Computed properties of Be8S7O (Imm2)

This crystal was modelled from BeO (P42/mnm) by replacing 87.5% of the O by S in an ordered pattern.

VASP relaxed the cell in HSE06, with PBE PAW potentials (Be, O, S), a 520 eV cutoff, Gaussian smearing of 0.02 eV, 25% exact exchange screened at 0.2 1/Å, and energies, forces and stresses corrected to twice the k-points along each axis by r2SCAN's change. A copy was also relaxed with r2SCAN (VASP) and the machine-learned potential SevenNet-0.

Computing times, on virtual CPUs of a shared Intel Xeon server
Method | k-points | One run
HSE06 (VASP) | 3×3×3 | 6.4 min on 6 CPUs
r2SCAN (VASP) | 6×6×6 | 5.2 min on 2 CPUs
MVS (VASP) | 6×6×6 | 7.3 min on 1 CPU
HSE06+BSE (VASP) | 5×5×5 | 20 min on 16 CPUs
SevenNet-0 | n/a | under 1 s on 1 CPU
One run is the wall time to compute the 16-atom cell from scratch, at fixed geometry with those k-points, plus any analysis of its bands, orbitals and charges, which differs between methods. Semilocal runs correct the energies, forces and stresses of HSE06 (VASP) for a coarse k-mesh, and a single run's time leaves them out. The time of a method with +BSE in its name includes its semilocal bands and screening, but not the run whose gap it borrows.

Optical values are for the mean permittivity over polarisations, from direct transitions, broadened by 0.1 eV or more, and lack excitons, local fields and phonons. They have a k-mesh of their own (10×10×10), which can leave them a few per cent off. For HSE06 they come from its own bands, often on a coarser mesh. The onset of absorption is not the band gap. In tests on known crystals, it was typically 23% too low in PBEsol and 8% too low in r2SCAN, but 9% too high with the hybrid HSE06. In tests on transparent crystals, the index at 589 nm was typically 11% too high in PBEsol and 6% too high in r2SCAN, and 3 or 4% off with the hybrid HSE06. In tests on known crystals, the index and extinction at 193 nm were typically 0.1 off, and at times 0.6. A method whose gap is too narrow can find absorption in a crystal that is really transparent at that wavelength. The HSE06 k-mesh is coarse, which can put its gap about 0.05 eV off.

Property | HSE06 | r2SCAN | SevenNet-0
Band gap (eV) | 3.78 | 3.21 | n/a
Volume per atom (Å³) | 13.80 | 13.96 | 13.74
Onset of strong absorption (10 per μm), in eV | 6.13 | 5.54 | n/a
Reflectance at 589 nm (%) | 14.2 | 15.5 | n/a
Refractive index at 589 nm | 2.21 | 2.30 | n/a
Extinction coefficient at 193 nm | 0.23 | 0.75 | n/a

In HSE06 the gap is direct in this ordered cell; the valence edge is mainly S p; the conduction edge is mainly Be s and Be p. PBEsol in the program VASP disagrees on the extinction coefficient at 193 nm, giving 1.70. Excitons were added by the Bethe-Salpeter equation (HSE06+BSE, in VASP), on r2SCAN bands moved rigidly to the gap of HSE06. The equation's k-mesh and limited bands can put its refractive index 5% off, or 10% near the absorption edge. HSE06's gap is often 1 to 3 eV too narrow in a wide-gap crystal, and about 1 eV in a thin film, which puts the excitons too low by as much, and an index up to 15% too high. In HSE06+BSE, the mean refractive index at 589 nm is 2.32.

At 0 K, PBEsol in the program VASP finds no imaginary vibration at the zone centre, though SevenNet-0 finds it unstable against strain. Its HSE06 energy of mixing from BeO and BeS in the P42/mnm structure is +108 meV/atom.

Orthorhombic, Imm2 (No. 44), with a = 6.710 Å, b = 8.253 Å, c = 7.974 Å
Be 4c (0.286, 0, 0.059), 4c (0.254, 0, 0.417), 4d (0, 0.346, 0.276), 4d (0, 0.167, 0.751)
S 8e (0.252, 0.193, 0.247), 2b (0, 1/2, 0.070), 2a (0, 0, 0.554), 2a (0, 0, 0.944)
O 2b (0, 1/2, 0.439)